Relaxed structures: CaPd2Ga3

In CaPd2Ga3, one Ga atom in 18 was replaced by Al or Zn. All runs used one cell of 36 atoms, in which the atoms and the lattice relaxed.

Al substituting for Ga in CaPd2Ga3 (P6/mmm), 1 in 18, relaxed in r2SCAN:
{"group": "C2/m", "cell": {"a": 16.178, "b": 9.319, "c": 10.016, "beta": 122.58}, "sites": [["Al", "2b", 0, 0.5, 0], ["Ca", "4i", 0.0834, 0, 0.2502], ["Ca", "4i", 0.0837, 0.5, 0.7488], ["Ca", "4i", 0.2488, 0, 0.7485], ["Ga", "2c", 0, 0, 0.5], ["Ga", "4e", 0.25, 0.25, 0], ["Ga", "4f", 0.25, 0.25, 0.5], ["Ga", "4i", 0.1652, 0, 0], ["Ga", "4i", 0.1669, 0.5, 0.4995], ["Ga", "8j", 0.0834, 0.25, 0.4997], ["Ga", "8j", 0.084, 0.2519, 0], ["Pd", "8j", 0.0825, 0.3355, 0.2477], ["Pd", "8j", 0.0832, 0.1665, 0.7499], ["Pd", "8j", 0.25, 0.1664, 0.2501]]}

Al substituting for Ga in CaPd2Ga3 (P6/mmm), 1 in 18, relaxed in PBEsol:
{"group": "C2/m", "cell": {"a": 16.104, "b": 9.28, "c": 9.951, "beta": 122.65}, "sites": [["Al", "2b", 0, 0.5, 0], ["Ca", "4i", 0.0834, 0, 0.2501], ["Ca", "4i", 0.0837, 0.5, 0.749], ["Ca", "4i", 0.2489, 0, 0.7488], ["Ga", "2c", 0, 0, 0.5], ["Ga", "4e", 0.25, 0.25, 0], ["Ga", "4f", 0.25, 0.25, 0.5], ["Ga", "4i", 0.1654, 0, 0], ["Ga", "4i", 0.1668, 0.5, 0.4995], ["Ga", "8j", 0.0834, 0.25, 0.4998], ["Ga", "8j", 0.084, 0.2517, 0], ["Pd", "8j", 0.0827, 0.3351, 0.2481], ["Pd", "8j", 0.0832, 0.1666, 0.7499], ["Pd", "8j", 0.25, 0.1664, 0.2501]]}

Zn substituting for Ga in CaPd2Ga3 (P6/mmm), 1 in 18, relaxed in r2SCAN:
{"group": "C2/m", "cell": {"a": 16.124, "b": 9.322, "c": 10.016, "beta": 122.44}, "sites": [["Ca", "4i", 0.083, 0.5, 0.7485], ["Ca", "4i", 0.0836, 0, 0.2507], ["Ca", "4i", 0.2493, 0, 0.7486], ["Ga", "2c", 0, 0, 0.5], ["Ga", "4e", 0.25, 0.25, 0], ["Ga", "4f", 0.25, 0.25, 0.5], ["Ga", "4i", 0.1658, 0.5, 0.4988], ["Ga", "4i", 0.166, 0, 0], ["Ga", "8j", 0.0833, 0.253, 0.0002], ["Ga", "8j", 0.0834, 0.2503, 0.5006], ["Pd", "8j", 0.083, 0.1667, 0.7503], ["Pd", "8j", 0.0832, 0.3316, 0.2498], ["Pd", "8j", 0.2495, 0.1666, 0.2499], ["Zn", "2b", 0, 0.5, 0]]}

Zn substituting for Ga in CaPd2Ga3 (P6/mmm), 1 in 18, relaxed in PBEsol:
{"group": "C2/m", "cell": {"a": 16.052, "b": 9.282, "c": 9.951, "beta": 122.53}, "sites": [["Ca", "4i", 0.0829, 0.5, 0.7485], ["Ca", "4i", 0.0836, 0, 0.2508], ["Ca", "4i", 0.2495, 0, 0.7487], ["Ga", "2c", 0, 0, 0.5], ["Ga", "4e", 0.25, 0.25, 0], ["Ga", "4f", 0.25, 0.25, 0.5], ["Ga", "4i", 0.1656, 0, 0.9999], ["Ga", "4i", 0.1659, 0.5, 0.4991], ["Ga", "8j", 0.0833, 0.2539, 0.0001], ["Ga", "8j", 0.0835, 0.2501, 0.5007], ["Pd", "8j", 0.083, 0.1667, 0.7504], ["Pd", "8j", 0.0834, 0.3317, 0.2504], ["Pd", "8j", 0.2495, 0.1664, 0.2497], ["Zn", "2b", 0, 0.5, 0]]}
